Relaxed structures from a DFT study of C on O's site in GeO2 (P3121)

They can include metastable forms and reference structures, such as a clean host or a free molecule. Learned potentials proposed many of the starting structures, and made any amorphous part.

A periodic cell (CGe24O47, charge -2), relaxed in r2SCAN:
72
Lattice="-4.9875 -8.6387 0 -9.9751 0 0 0 0 -11.3487" pbc="T T T"
Ge -6.021 -1.906 -11.321
O -4.18 -4.642 -10.873
Ge -8.049 -6.179 -10.785
O -9.127 -4.728 -10.78
O -1.751 -0.437 -10.796
O -6.682 -0.344 -10.845
O -13.744 -7.305 -10.038
O -11.251 -3.047 -9.999
O -6.272 -2.984 -9.98
O -8.903 -7.561 -9.939
Ge -5.459 -4.539 -9.583
Ge -12.742 -8.63 -9.491
Ge -10.211 -4.366 -9.47
Ge -2.841 -0.198 -9.4
C -6.713 -5.872 -9.327
O -11.274 -5.679 -8.97
O -3.862 -1.584 -9.033
O -8.81 -1.324 -9.009
O -4.461 -4.155 -8.099
O -11.796 -8.283 -8.035
O -9.344 -3.922 -7.988
O -6.885 -8.512 -7.935
Ge -6.326 -6.799 -7.77
Ge -11.152 -6.715 -7.554
Ge -3.78 -2.624 -7.608
Ge -8.699 -2.348 -7.571
O -4.626 -7.01 -7.145
O -9.52 -6.987 -6.974
O -2.105 -2.8 -7.047
O -7.047 -2.545 -7.013
O -6.959 -6.169 -6.185
O -12.066 -5.991 -6.238
O -4.514 -1.767 -6.232
O -9.587 -1.66 -6.214
Ge -3.785 -6.254 -5.808
Ge -1.276 -1.973 -5.727
Ge -6.169 -1.856 -5.65
Ge -8.608 -6.261 -5.642
O -4.302 -4.634 -5.303
O -9.217 -4.667 -5.19
O -1.865 -0.409 -5.191
O -6.659 -0.25 -5.134
O -13.73 -7.192 -4.296
O -11.302 -3.004 -4.282
O -6.32 -2.941 -4.258
O -8.787 -7.264 -4.188
Ge -5.247 -4.282 -3.856
Ge -10.184 -4.264 -3.76
Ge -7.736 -8.599 -3.736
Ge -12.592 -8.399 -3.699
O -6.206 -5.683 -3.429
O -3.791 -1.295 -3.259
O -8.658 -1.109 -3.251
O -11.073 -5.629 -3.136
O -4.211 -3.937 -2.461
O -9.113 -3.783 -2.452
O -6.625 -8.251 -2.411
O -11.529 -8.124 -2.325
Ge -6.033 -6.647 -1.947
Ge -3.575 -2.395 -1.896
Ge -8.497 -2.238 -1.912
Ge -10.731 -6.637 -1.68
O -4.342 -6.91 -1.47
O -1.886 -2.619 -1.445
O -6.829 -2.494 -1.435
O -9.118 -6.85 -1.114
O -6.807 -5.74 -0.691
O -4.35 -1.692 -0.484
O -9.385 -1.644 -0.499
O -11.816 -5.939 -0.446
Ge -13.509 -6.19 -0.058
Ge -11.051 -1.951 -0.015

A periodic cell (CGe24O47), relaxed in r2SCAN:
72
Lattice="-4.9875 -8.6387 0 -9.9751 0 0 0 0 -11.3487" pbc="T T T"
Ge -5.913 -2.096 -11.202
O -9.425 -4.643 -10.946
O -3.925 -4.622 -10.917
O -1.719 -0.302 -10.913
O -6.644 -0.544 -10.752
O -8.867 -7.308 -10.061
O -13.736 -7.339 -9.978
O -11.348 -2.911 -9.954
Ge -5.088 -3.957 -9.742
Ge -7.748 -8.56 -9.539
Ge -10.339 -4.272 -9.469
Ge -7.708 -0.026 -9.449
O -7.552 -5.113 -9.156
O -11.342 -5.635 -8.982
C -6.371 -5.262 -8.951
O -8.764 -1.353 -8.972
O -3.791 -1.247 -9.013
O -4.203 -3.8 -8.188
O -6.735 -8.182 -8.139
O -11.698 -8.262 -8.048
O -9.465 -3.864 -7.985
Ge -11.088 -6.678 -7.576
Ge -3.564 -2.279 -7.592
Ge -6.029 -6.663 -7.549
Ge -8.665 -2.366 -7.533
O -9.399 -6.864 -7.118
O -6.963 -2.659 -7.136
O -1.915 -2.518 -7.053
O -4.388 -7.034 -7.015
O -4.46 -1.63 -6.22
O -11.888 -6.01 -6.149
O -6.891 -6.043 -6.117
O -9.397 -1.628 -6.113
Ge -8.587 -6.212 -5.69
Ge -6.121 -1.944 -5.742
Ge -13.549 -6.284 -5.636
Ge -1.101 -1.86 -5.63
O -6.796 -0.393 -5.264
O -4.251 -4.712 -5.213
O -9.179 -4.632 -5.177
O -1.702 -0.276 -5.171
O -8.829 -7.287 -4.306
O -6.269 -2.974 -4.316
O -11.24 -2.943 -4.25
O -13.715 -7.305 -4.206
Ge -7.73 -8.559 -3.784
Ge -10.18 -4.264 -3.765
Ge -5.235 -4.303 -3.801
Ge -7.701 -0.038 -3.792
O -3.717 -1.323 -3.376
O -11.261 -5.578 -3.296
O -6.294 -5.598 -3.256
O -8.695 -1.361 -3.213
O -11.576 -8.311 -2.474
O -6.742 -8.203 -2.366
O -9.155 -3.946 -2.364
O -4.212 -3.914 -2.418
Ge -11.003 -6.728 -1.984
Ge -3.552 -2.349 -1.95
Ge -6.111 -6.643 -1.845
Ge -8.503 -2.408 -1.796
O -9.311 -6.866 -1.522
O -4.435 -6.898 -1.379
O -1.883 -2.602 -1.442
O -6.876 -2.748 -1.22
O -4.38 -1.581 -0.599
O -11.8 -6.204 -0.502
O -9.386 -1.679 -0.45
O -6.928 -5.953 -0.425
Ge -13.482 -6.267 -0.018
Ge -8.652 -6.167 -0.044
Ge -1.105 -1.889 -0.026

A periodic cell (CGe24O47, charge +2), relaxed in r2SCAN:
72
Lattice="-4.9875 -8.6387 0 -9.9751 0 0 0 0 -11.3487" pbc="T T T"
Ge -6.172 -1.839 -11.277
O -9.395 -4.211 -11.021
O -4.375 -4.575 -10.884
O -6.81 -0.245 -10.9
O -1.87 -0.31 -10.736
O -13.837 -7.155 -9.893
O -11.212 -2.598 -9.898
O -6.372 -2.856 -9.848
O -7.64 -6.234 -9.572
Ge -12.736 -8.464 -9.453
Ge -5.452 -4.323 -9.485
Ge -10.238 -4.105 -9.471
C -6.579 -5.94 -9.051
Ge -2.103 -1.033 -9.127
O -11.196 -5.499 -9.034
O -8.765 -1.175 -8.947
O -3.728 -1.568 -8.803
O -11.636 -8.122 -8.129
O -9.152 -3.821 -8.138
O -4.438 -4.173 -8.012
O -1.393 -0.155 -7.803
Ge -11.01 -6.569 -7.605
Ge -8.528 -2.263 -7.58
Ge -5.967 -7.071 -7.518
Ge -3.742 -2.683 -7.398
O -9.344 -6.871 -7.142
O -1.98 -2.77 -7.061
O -6.883 -2.574 -7.064
O -4.271 -7.11 -7.036
O -11.841 -5.9 -6.191
O -9.425 -1.732 -6.161
O -6.801 -6.333 -6.131
O -4.42 -1.86 -6.012
Ge -8.49 -6.403 -5.671
Ge -13.5 -6.253 -5.687
Ge -11.087 -2.021 -5.679
Ge -6.123 -1.979 -5.585
O -4.207 -4.689 -5.228
O -6.684 -0.366 -5.176
O -9.026 -4.8 -5.121
O -1.75 -0.507 -5.064
O -8.82 -7.435 -4.271
O -11.16 -3.087 -4.259
O -13.686 -7.246 -4.229
O -6.366 -3.09 -4.233
Ge -10.192 -4.475 -3.863
Ge -5.27 -4.416 -3.841
Ge -7.743 -0.014 -3.82
Ge -2.833 -0.143 -3.727
O -6.267 -5.824 -3.478
O -8.744 -1.428 -3.439
O -11.287 -5.723 -3.327
O -3.905 -1.451 -3.26
O -4.346 -4.088 -2.36
O -11.808 -8.348 -2.332
O -6.895 -8.33 -2.262
O -9.164 -4.047 -2.314
Ge -6.213 -6.724 -1.967
Ge -11.263 -6.746 -1.879
Ge -3.767 -2.508 -1.853
Ge -8.585 -2.315 -1.947
O -2.056 -2.702 -1.388
O -4.637 -7.023 -1.273
O -9.582 -6.78 -1.309
O -7.01 -2.648 -1.283
Ge -8.771 -5.299 -0.879
O -7.074 -5.663 -0.81
O -9.521 -1.481 -0.71
O -12.097 -5.916 -0.577
O -4.502 -1.721 -0.462
Ge -1.201 -1.712 -0.243
Ge -3.763 -6.157 -0.009

A periodic cell (CGe24O47, charge +4), relaxed in r2SCAN:
72
Lattice="-4.9875 -8.6387 0 -9.9751 0 0 0 0 -11.3487" pbc="T T T"
Ge -3.61 -6.076 -11.28
O -9.256 -4.24 -11.011
O -6.869 -0.246 -10.961
O -4.024 -4.411 -10.855
O -1.955 -0.486 -10.533
O -6.252 -2.877 -9.981
O -13.83 -7.127 -9.883
O -11.197 -2.796 -9.896
O -7.346 -6.219 -9.593
Ge -12.836 -8.544 -9.527
Ge -10.155 -4.276 -9.505
Ge -4.709 -3.553 -9.501
O -11.169 -5.643 -9.14
Ge -2.207 -1.453 -9.053
O -8.873 -1.264 -9.04
C -6.756 -6.7 -8.759
O -3.783 -2.155 -8.782
O -11.776 -8.248 -8.147
O -9.158 -3.925 -8.121
O -4.583 -4.43 -7.95
Ge -11.144 -6.686 -7.695
Ge -8.56 -2.326 -7.658
O -1.6 -0.62 -7.639
O -6.894 -2.496 -7.157
O -9.512 -6.933 -7.098
O -2.056 -3.045 -6.866
Ge -6.263 -7.716 -6.786
O -4.555 -7.361 -6.846
Ge -3.808 -3.349 -6.774
O -12.073 -5.913 -6.399
O -7.056 -6.285 -6.165
O -9.443 -1.769 -6.224
O -4.455 -1.901 -6.026
Ge -13.619 -6.354 -5.723
Ge -8.754 -6.273 -5.656
Ge -11.106 -1.992 -5.744
Ge -6.195 -1.839 -5.685
O -4.2 -4.615 -5.367
O -9.247 -4.66 -5.159
O -1.669 -0.284 -5.229
O -6.734 -0.234 -5.236
O -6.428 -2.971 -4.329
O -8.879 -7.332 -4.249
O -13.68 -7.133 -4.156
O -11.19 -2.819 -4.17
Ge -5.277 -4.212 -3.889
Ge -12.697 -8.554 -3.799
Ge -10.306 -4.287 -3.807
Ge -7.73 -8.553 -3.74
O -6.105 -5.724 -3.594
O -8.781 -1.278 -3.437
O -11.369 -5.575 -3.321
O -3.691 -1.325 -3.349
O -4.253 -3.913 -2.5
O -11.709 -8.266 -2.368
O -6.704 -8.152 -2.365
O -9.2 -3.908 -2.33
Ge -6.04 -6.541 -2.019
Ge -8.614 -2.177 -1.955
Ge -11.201 -6.652 -1.906
Ge -3.654 -2.36 -1.921
O -9.48 -6.677 -1.471
O -7.014 -2.576 -1.403
O -1.982 -2.638 -1.389
O -4.485 -6.795 -1.285
Ge -8.689 -5.201 -1.002
O -6.982 -5.508 -0.92
O -9.498 -1.415 -0.635
O -11.932 -5.908 -0.501
O -4.485 -1.665 -0.529
Ge -1.155 -1.741 -0.155
Ge -6.18 -1.796 -0.051

A periodic cell (CGe24O47, charge -1, atomic moments summing to 0.6 μB), relaxed in r2SCAN:
72
Lattice="-4.9875 -8.6387 0 -9.9751 0 0 0 0 -11.3487" pbc="T T T"
Ge -8.49 -6.088 -11.201
Ge -5.915 -2.156 -11.133
O -9.501 -4.619 -10.993
O -3.972 -4.617 -10.939
O -1.73 -0.3 -10.863
O -6.659 -0.592 -10.732
O -9.014 -7.483 -10.198
O -13.739 -7.343 -10.014
O -11.334 -2.881 -9.916
Ge -5.176 -4.084 -9.707
Ge -7.823 -8.574 -9.519
O -7.654 -5.44 -9.492
Ge -10.311 -4.247 -9.473
Ge -7.718 -0.014 -9.459
C -6.415 -5.402 -9.092
O -11.336 -5.585 -8.955
O -3.827 -1.302 -8.998
O -8.79 -1.318 -8.945
O -4.193 -3.885 -8.205
O -6.853 -8.17 -8.097
O -11.73 -8.23 -8.047
O -9.371 -3.875 -8.013
Ge -11.105 -6.654 -7.576
Ge -6.112 -6.609 -7.625
Ge -3.578 -2.361 -7.608
Ge -8.653 -2.351 -7.526
O -9.43 -6.878 -7.09
O -6.951 -2.592 -7.111
O -1.917 -2.566 -7.067
O -4.469 -6.998 -7.049
O -11.927 -5.997 -6.158
O -4.428 -1.704 -6.202
O -6.913 -6.043 -6.12
O -9.413 -1.645 -6.103
Ge -3.625 -6.273 -5.683
Ge -8.596 -6.216 -5.677
Ge -6.099 -1.919 -5.707
Ge -1.127 -1.873 -5.65
O -4.254 -4.686 -5.235
O -9.209 -4.637 -5.181
O -6.713 -0.348 -5.215
O -1.759 -0.302 -5.195
O -8.829 -7.286 -4.282
O -6.277 -2.969 -4.296
O -13.691 -7.283 -4.236
O -11.254 -2.931 -4.249
Ge -7.743 -8.578 -3.779
Ge -5.23 -4.302 -3.814
Ge -10.176 -4.237 -3.752
Ge -12.596 -8.575 -3.742
O -6.257 -5.636 -3.319
O -3.744 -1.32 -3.331
O -11.216 -5.554 -3.23
O -8.613 -1.259 -3.174
O -11.471 -8.223 -2.437
O -6.694 -8.239 -2.403
O -9.128 -3.857 -2.397
O -4.198 -3.924 -2.433
Ge -10.874 -6.654 -1.877
Ge -6.072 -6.67 -1.894
Ge -3.566 -2.363 -1.912
Ge -8.479 -2.343 -1.783
O -4.382 -6.915 -1.441
O -9.19 -6.7 -1.429
O -1.888 -2.591 -1.417
O -6.876 -2.745 -1.192
O -4.394 -1.622 -0.556
O -11.796 -6.176 -0.454
O -6.822 -5.939 -0.492
O -9.399 -1.635 -0.448
Ge -13.496 -6.252 -0.045
Ge -1.11 -1.871 0.001

A periodic cell (CGe24O47, charge +1, atomic moments summing to 0.8 μB), relaxed in r2SCAN:
72
Lattice="-4.9875 -8.6387 0 -9.9751 0 0 0 0 -11.3487" pbc="T T T"
Ge -5.937 -2.051 -11.267
O -4.019 -4.665 -10.927
O -9.347 -4.631 -10.905
O -1.731 -0.308 -10.925
O -6.635 -0.531 -10.734
O -13.742 -7.351 -9.974
O -8.849 -7.28 -10.041
O -11.365 -2.927 -9.977
Ge -5.027 -3.846 -9.747
Ge -7.764 -8.572 -9.564
Ge -10.343 -4.269 -9.476
Ge -7.718 -0.03 -9.431
O -7.497 -5.144 -9.112
O -11.344 -5.634 -8.996
O -8.766 -1.362 -8.968
O -3.797 -1.249 -8.998
C -6.347 -5.267 -8.898
O -6.704 -8.193 -8.179
O -4.168 -3.802 -8.193
O -11.699 -8.261 -8.04
O -9.436 -3.878 -8.003
Ge -11.08 -6.676 -7.592
Ge -3.552 -2.268 -7.565
Ge -8.664 -2.372 -7.525
Ge -6.026 -6.764 -7.442
O -9.383 -6.848 -7.138
O -6.956 -2.66 -7.136
O -1.893 -2.491 -7.066
O -4.356 -6.996 -7.024
O -11.86 -6 -6.156
O -4.456 -1.646 -6.197
O -6.911 -6.002 -6.132
O -9.391 -1.624 -6.109
Ge -8.62 -6.194 -5.685
Ge -6.125 -1.947 -5.73
Ge -13.508 -6.264 -5.613
Ge -1.094 -1.854 -5.621
O -6.786 -0.391 -5.25
O -4.255 -4.711 -5.219
O -9.193 -4.612 -5.176
O -1.708 -0.261 -5.191
O -8.827 -7.275 -4.31
O -6.278 -2.981 -4.309
O -11.264 -2.939 -4.25
O -13.725 -7.319 -4.222
Ge -7.73 -8.55 -3.791
Ge -10.206 -4.263 -3.764
Ge -5.236 -4.305 -3.8
Ge -7.709 -0.049 -3.788
O -3.732 -1.303 -3.376
O -11.278 -5.593 -3.32
O -6.291 -5.603 -3.256
O -8.707 -1.379 -3.228
O -11.618 -8.312 -2.442
O -6.743 -8.207 -2.372
O -4.201 -3.915 -2.426
O -9.193 -3.958 -2.35
Ge -11.034 -6.722 -1.986
Ge -3.535 -2.352 -1.977
Ge -6.105 -6.652 -1.847
Ge -8.534 -2.416 -1.807
O -9.341 -6.878 -1.526
O -1.872 -2.598 -1.457
O -4.429 -6.917 -1.389
O -6.896 -2.764 -1.23
O -4.362 -1.615 -0.59
O -11.811 -6.163 -0.501
O -6.931 -5.974 -0.424
O -9.381 -1.678 -0.445
Ge -8.659 -6.176 -0.069
Ge -13.49 -6.293 -0.02
Ge -1.103 -1.89 -0.035

A periodic cell (CGe24O47, charge +3, atomic moments summing to 0.8 μB), relaxed in r2SCAN:
72
Lattice="-4.9875 -8.6387 0 -9.9751 0 0 0 0 -11.3487" pbc="T T T"
Ge -6.182 -1.863 -11.296
O -9.334 -4.249 -10.988
O -4.39 -4.641 -10.887
O -6.81 -0.278 -10.889
O -1.889 -0.306 -10.731
O -13.852 -7.198 -9.886
O -11.207 -2.598 -9.919
O -6.365 -2.889 -9.843
O -7.547 -6.177 -9.541
Ge -5.315 -4.232 -9.46
Ge -10.242 -4.107 -9.482
Ge -12.74 -8.502 -9.443
O -11.223 -5.491 -9.052
Ge -2.098 -1.074 -9.142
C -6.519 -5.892 -9.01
O -8.765 -1.213 -8.94
O -3.726 -1.59 -8.792
O -11.654 -8.127 -8.118
O -9.166 -3.846 -8.129
O -4.383 -4.167 -7.965
O -1.41 -0.12 -7.843
Ge -11.023 -6.565 -7.632
Ge -8.521 -2.298 -7.57
Ge -5.949 -7.122 -7.399
Ge -3.714 -2.647 -7.343
O -9.343 -6.848 -7.184
O -1.95 -2.713 -7.063
O -6.87 -2.599 -7.06
O -4.254 -7.068 -7.032
O -6.845 -6.242 -6.179
O -11.821 -5.887 -6.2
O -9.405 -1.709 -6.164
O -4.424 -1.831 -5.982
Ge -8.545 -6.382 -5.684
Ge -13.463 -6.224 -5.657
Ge -11.055 -2.002 -5.655
Ge -6.136 -1.978 -5.575
O -4.206 -4.673 -5.226
O -6.701 -0.364 -5.184
O -9.061 -4.783 -5.122
O -1.744 -0.475 -5.09
O -8.822 -7.433 -4.298
O -13.706 -7.255 -4.243
O -11.181 -3.067 -4.247
O -6.374 -3.088 -4.225
Ge -10.226 -4.468 -3.857
Ge -5.277 -4.412 -3.835
Ge -7.76 -0.022 -3.825
Ge -2.834 -0.138 -3.741
O -6.271 -5.828 -3.488
O -8.763 -1.435 -3.448
O -11.324 -5.72 -3.34
O -3.91 -1.438 -3.265
O -4.345 -4.09 -2.361
O -11.83 -8.356 -2.335
O -6.895 -8.339 -2.276
O -9.193 -4.041 -2.316
Ge -6.22 -6.729 -1.975
Ge -8.596 -2.311 -1.952
Ge -11.279 -6.753 -1.895
Ge -3.762 -2.506 -1.869
O -2.052 -2.697 -1.4
O -4.644 -7.047 -1.287
O -9.594 -6.78 -1.347
O -7.029 -2.678 -1.284
Ge -8.787 -5.297 -0.917
O -7.096 -5.696 -0.804
O -9.516 -1.476 -0.703
O -12.102 -5.941 -0.573
O -4.503 -1.775 -0.446
Ge -1.207 -1.683 -0.272
Ge -3.759 -6.226 -0.012

A periodic cell (CGe24O47, charge +4), relaxed in r2SCAN:
72
Lattice="-4.9875 -8.6387 0 -9.9751 0 0 0 0 -11.3487" pbc="T T T"
Ge -8.696 -6.3 -11.223
Ge -11.062 -2.006 -11.249
O -4.216 -3.98 -11.074
O -12 -8.537 -11.019
O -9.297 -4.725 -10.771
O -1.744 -0.416 -10.843
O -6.231 -2.139 -10.163
O -8.783 -7.387 -9.811
O -11.335 -3.034 -9.843
Ge -4.762 -3.008 -9.762
O -14.027 -7.115 -9.63
Ge -7.189 -0.726 -9.452
C -5.025 -6.568 -9.41
Ge -10.327 -4.409 -9.375
Ge -2.738 -0.084 -9.447
O -11.336 -5.805 -9.02
O -3.707 -1.604 -9.028
O -8.71 -1.447 -8.964
O -4.502 -3.84 -8.216
O -11.476 -8.549 -8.081
O -9.331 -4.062 -7.953
O -1.807 -0.053 -7.955
Ge -11.106 -6.876 -7.646
Ge -8.65 -2.504 -7.53
Ge -3.632 -2.54 -7.374
O -9.446 -7.02 -7.08
O -6.96 -2.645 -7.036
O -2 -2.87 -6.894
O -4.51 -7.398 -6.707
Ge -6.219 -7.699 -6.643
O -11.973 -6.182 -6.272
O -9.479 -1.71 -6.179
O -4.466 -1.594 -6.177
O -6.996 -6.232 -6.117
Ge -8.722 -6.242 -5.697
Ge -6.137 -1.906 -5.667
Ge -13.543 -6.414 -5.565
Ge -11.072 -2.094 -5.598
O -1.671 -0.338 -5.277
O -4.207 -4.793 -5.199
O -9.248 -4.643 -5.204
O -6.773 -0.37 -5.091
O -8.856 -7.298 -4.259
O -6.155 -2.936 -4.225
O -11.257 -2.988 -4.11
O -13.646 -7.247 -3.996
Ge -5.256 -4.378 -3.854
Ge -7.741 -8.551 -3.815
Ge -10.229 -4.396 -3.758
Ge -7.791 -0.103 -3.689
O -3.602 -1.422 -3.518
O -11.228 -5.81 -3.411
O -6.364 -5.588 -3.265
O -8.913 -1.373 -3.261
O -6.709 -8.256 -2.425
O -4.14 -3.941 -2.376
O -9.247 -4.093 -2.325
O -11.69 -8.37 -2.229
Ge -3.541 -2.216 -1.958
Ge -6.234 -6.653 -1.851
Ge -11.147 -6.637 -1.857
Ge -8.693 -2.489 -1.89
O -6.957 -2.466 -1.539
O -4.552 -6.605 -1.302
O -2.006 -2.668 -1.28
O -9.59 -7.06 -1.204
Ge -3.721 -5.12 -0.946
O -4.516 -1.316 -0.79
Ge -6.266 -1.04 -0.795
O -12.038 -5.609 -0.728
O -7.062 -6.046 -0.442
O -9.414 -1.804 -0.442

A periodic cell (CGe24O47, charge +4), relaxed in HSE06:
72
Lattice="-4.9875 -8.6387 0 -9.9751 0 0 0 0 -11.3487" pbc="T T T"
Ge -3.651 -6.087 -11.273
O -9.281 -4.303 -10.97
O -6.861 -0.31 -10.957
O -4.011 -4.452 -10.798
O -1.944 -0.452 -10.69
O -6.149 -2.884 -9.993
O -13.803 -7.172 -9.925
O -11.151 -2.693 -9.936
O -7.172 -6.042 -9.57
Ge -12.792 -8.537 -9.547
Ge -10.191 -4.191 -9.505
Ge -4.62 -3.517 -9.481
Ge -2.23 -1.311 -9.195
O -11.234 -5.497 -9.095
O -8.811 -1.217 -9.013
O -3.72 -2.081 -8.908
C -6.647 -6.558 -8.736
O -11.732 -8.155 -8.221
O -9.211 -3.841 -8.137
O -4.505 -4.346 -7.942
O -1.72 -0.502 -7.77
Ge -11.191 -6.599 -7.725
Ge -8.599 -2.283 -7.654
O -9.591 -6.819 -7.103
O -6.977 -2.495 -7.115
Ge -6.293 -7.766 -6.782
O -4.614 -7.379 -6.78
Ge -3.776 -3.41 -6.661
O -2.074 -3.062 -6.688
O -12.177 -5.92 -6.446
O -9.531 -1.709 -6.286
O -7.115 -6.388 -6.147
O -4.503 -1.965 -6.068
Ge -13.647 -6.407 -5.702
Ge -8.791 -6.314 -5.659
Ge -6.206 -1.897 -5.69
Ge -11.082 -2.045 -5.635
O -4.228 -4.679 -5.327
O -6.704 -0.309 -5.216
O -1.69 -0.344 -5.244
O -9.232 -4.734 -5.085
O -6.404 -3.026 -4.353
O -8.912 -7.418 -4.309
O -13.607 -7.188 -4.167
O -11.04 -2.828 -4.081
Ge -5.292 -4.245 -3.86
Ge -12.637 -8.589 -3.803
Ge -7.746 -8.574 -3.773
Ge -10.251 -4.329 -3.745
O -6.079 -5.743 -3.553
O -3.61 -1.377 -3.38
O -8.672 -1.316 -3.419
O -11.344 -5.557 -3.265
O -4.277 -3.884 -2.512
O -11.678 -8.251 -2.395
O -6.75 -8.134 -2.415
O -9.164 -3.932 -2.297
Ge -6.089 -6.561 -2.002
Ge -8.567 -2.211 -1.959
Ge -11.224 -6.659 -1.891
Ge -3.656 -2.362 -1.942
O -9.53 -6.656 -1.443
O -2.023 -2.658 -1.372
O -7.017 -2.607 -1.348
O -4.572 -6.777 -1.237
Ge -8.72 -5.227 -0.954
O -7.046 -5.555 -0.934
O -9.51 -1.454 -0.709
O -4.511 -1.639 -0.615
O -12.001 -5.972 -0.521
Ge -1.144 -1.742 -0.225
Ge -6.149 -1.824 -0.043

A periodic cell (CGe24O47, charge +3, net moment 1 μB), relaxed in HSE06:
72
Lattice="-4.9875 -8.6387 0 -9.9751 0 0 0 0 -11.3487" pbc="T T T"
Ge -6.166 -1.898 -11.3
O -9.376 -4.289 -10.956
O -6.797 -0.348 -10.863
O -4.37 -4.707 -10.846
O -1.873 -0.349 -10.767
O -13.819 -7.262 -9.935
O -6.305 -2.928 -9.873
O -11.183 -2.57 -9.898
Ge -12.716 -8.529 -9.457
O -7.469 -6.182 -9.543
Ge -5.263 -4.234 -9.456
Ge -10.24 -4.088 -9.452
Ge -2.082 -1.036 -9.166
C -6.492 -5.888 -8.998
O -11.227 -5.43 -9.014
O -8.725 -1.197 -8.895
O -3.662 -1.578 -8.78
O -11.648 -8.077 -8.173
O -9.165 -3.8 -8.143
O -4.359 -4.109 -7.98
O -1.402 -0.083 -7.908
Ge -11.061 -6.541 -7.645
Ge -8.539 -2.281 -7.548
Ge -5.98 -7.132 -7.355
Ge -3.675 -2.625 -7.353
O -9.41 -6.798 -7.166
O -4.314 -7.045 -7.005
O -1.959 -2.727 -6.989
O -6.917 -2.595 -7.036
O -6.918 -6.299 -6.183
O -11.882 -5.926 -6.232
O -9.444 -1.719 -6.175
O -4.45 -1.859 -6.031
Ge -8.598 -6.386 -5.689
Ge -13.482 -6.258 -5.648
Ge -11.058 -2.018 -5.623
Ge -6.128 -2.009 -5.596
O -4.201 -4.732 -5.195
O -6.683 -0.429 -5.16
O -9.074 -4.818 -5.075
O -1.747 -0.509 -5.08
O -8.833 -7.464 -4.351
O -13.662 -7.316 -4.277
O -6.324 -3.11 -4.264
O -11.119 -3.061 -4.224
Ge -10.216 -4.465 -3.832
Ge -5.245 -4.405 -3.831
Ge -2.825 -0.107 -3.762
Ge -7.714 -0.044 -3.827
O -6.219 -5.798 -3.466
O -8.704 -1.433 -3.405
O -11.308 -5.687 -3.322
O -3.851 -1.41 -3.259
O -11.807 -8.313 -2.369
O -4.327 -4.027 -2.394
O -6.923 -8.256 -2.331
O -9.203 -4.024 -2.289
Ge -6.254 -6.686 -1.976
Ge -11.294 -6.73 -1.912
Ge -3.75 -2.473 -1.891
Ge -8.587 -2.304 -1.933
O -2.077 -2.683 -1.373
O -4.718 -7.007 -1.262
O -9.643 -6.716 -1.343
O -7.054 -2.664 -1.257
O -7.158 -5.662 -0.851
Ge -8.826 -5.268 -0.911
O -9.544 -1.531 -0.716
O -12.155 -5.981 -0.61
O -4.528 -1.792 -0.49
Ge -1.202 -1.726 -0.263
Ge -3.773 -6.267 -0.015

A periodic cell (CGe24O47, charge +2), relaxed in HSE06:
72
Lattice="-4.9875 -8.6387 0 -9.9751 0 0 0 0 -11.3487" pbc="T T T"
Ge -6.159 -1.886 -11.285
O -9.424 -4.251 -10.983
O -6.798 -0.327 -10.871
O -4.36 -4.65 -10.849
O -1.867 -0.351 -10.782
O -13.8 -7.228 -9.941
O -6.319 -2.902 -9.881
O -11.187 -2.57 -9.88
O -7.553 -6.213 -9.566
Ge -12.712 -8.503 -9.464
Ge -5.4 -4.327 -9.473
Ge -10.238 -4.083 -9.444
Ge -2.092 -0.979 -9.159
C -6.536 -5.917 -9.015
O -11.201 -5.438 -9
O -8.724 -1.17 -8.901
O -3.663 -1.558 -8.797
O -11.634 -8.073 -8.178
O -9.154 -3.784 -8.148
O -4.405 -4.11 -8.026
O -1.393 -0.106 -7.875
Ge -11.049 -6.544 -7.623
Ge -8.55 -2.257 -7.554
Ge -5.997 -7.055 -7.483
Ge -3.7 -2.654 -7.409
O -9.41 -6.814 -7.127
O -4.331 -7.081 -7.004
O -1.989 -2.772 -6.988
O -6.933 -2.57 -7.036
O -11.897 -5.941 -6.226
O -9.465 -1.74 -6.175
O -6.878 -6.381 -6.131
O -4.448 -1.873 -6.066
Ge -8.547 -6.407 -5.676
Ge -13.513 -6.286 -5.675
Ge -11.087 -2.04 -5.642
Ge -6.116 -2.006 -5.606
O -4.194 -4.745 -5.199
O -9.039 -4.835 -5.064
O -1.757 -0.546 -5.057
O -6.665 -0.429 -5.146
O -8.833 -7.471 -4.325
O -13.645 -7.312 -4.265
O -6.311 -3.111 -4.276
O -11.101 -3.083 -4.234
Ge -10.184 -4.473 -3.831
Ge -5.236 -4.41 -3.843
Ge -7.701 -0.038 -3.817
Ge -2.82 -0.113 -3.75
O -6.209 -5.797 -3.465
O -8.688 -1.428 -3.396
O -11.274 -5.693 -3.308
O -3.844 -1.42 -3.25
O -11.788 -8.304 -2.362
O -4.326 -4.026 -2.399
O -6.913 -8.249 -2.324
O -9.185 -4.029 -2.284
Ge -6.238 -6.681 -1.973
Ge -11.279 -6.723 -1.892
Ge -3.751 -2.477 -1.877
Ge -8.584 -2.31 -1.927
O -2.08 -2.694 -1.359
O -4.701 -6.985 -1.255
O -9.632 -6.717 -1.302
O -7.043 -2.641 -1.26
O -7.134 -5.629 -0.87
Ge -8.806 -5.272 -0.872
O -9.555 -1.534 -0.722
O -12.15 -5.958 -0.611
O -4.532 -1.75 -0.507
Ge -1.202 -1.755 -0.232
Ge -3.777 -6.204 -0.007
